Relaxed structures: HgZnSTe

In HgZnSTe, every Zn atom was replaced by Cu or Cd. Each began in the structure of HgZnSTe, and the atoms and the lattice relaxed within its symmetry.

HgZnSTe (P3m1), relaxed in PBE+D4 (VASP):
{"group": "P3m1", "cell": {"a": 4.242, "c": 6.935}, "sites": [["Hg", "1c", "2/3", "1/3", 0.984], ["S", "1a", 0, 0, 0.8567], ["Te", "1c", "2/3", "1/3", 0.387], ["Zn", "1a", 0, 0, 0.5223]]}

HgCuSTe (P3m1), relaxed in PBE+D4 (VASP):
{"group": "P3m1", "cell": {"a": 4.031, "c": 7.084}, "sites": [["Cu", "1a", 0, 0, 0.5292], ["Hg", "1c", "2/3", "1/3", 0.9953], ["S", "1a", 0, 0, 0.8406], ["Te", "1c", "2/3", "1/3", 0.385]]}

HgCuSTe (P3m1), relaxed in LDA (CP2K):
{"group": "P3m1", "cell": {"a": 4.009, "c": 6.955}, "sites": [["Cu", "1a", 0, 0, 0.5289], ["Hg", "1c", "2/3", "1/3", 0.9918], ["S", "1a", 0, 0, 0.843], ["Te", "1c", "2/3", "1/3", 0.3862]]}

HgCdSTe (P3m1), relaxed in PBE+D4 (VASP):
{"group": "P3m1", "cell": {"a": 4.393, "c": 7.219}, "sites": [["Cd", "1a", 0, 0, 0.526], ["Hg", "1c", "2/3", "1/3", 0.9786], ["S", "1a", 0, 0, 0.8762], ["Te", "1c", "2/3", "1/3", 0.3692]]}

HgCdSTe (P3m1), held on the lattice of HgZnSTe, relaxed in PBEsol (GPAW):
{"group": "P3m1", "cell": {"a": 4.222, "c": 6.888}, "sites": [["Cd", "1a", 0, 0, 0.5268], ["Hg", "1c", "2/3", "1/3", 0.9741], ["S", "1a", 0, 0, 0.8803], ["Te", "1c", "2/3", "1/3", 0.3688]]}

HgCdSTe (P3m1), held on the lattice of HgZnSTe, relaxed in PBE+D4 (VASP):
{"group": "P3m1", "cell": {"a": 4.242, "c": 6.936}, "sites": [["Cd", "1a", 0, 0, 0.528], ["Hg", "1c", "2/3", "1/3", 0.9735], ["S", "1a", 0, 0, 0.8813], ["Te", "1c", "2/3", "1/3", 0.3672]]}

HgCdSTe (P3m1), held on the lattice of HgZnSTe, relaxed in LDA (CP2K):
{"group": "P3m1", "cell": {"a": 4.189, "c": 6.829}, "sites": [["Cd", "1a", 0, 0, 0.5284], ["Hg", "1c", "2/3", "1/3", 0.9711], ["S", "1a", 0, 0, 0.8834], ["Te", "1c", "2/3", "1/3", 0.3671]]}
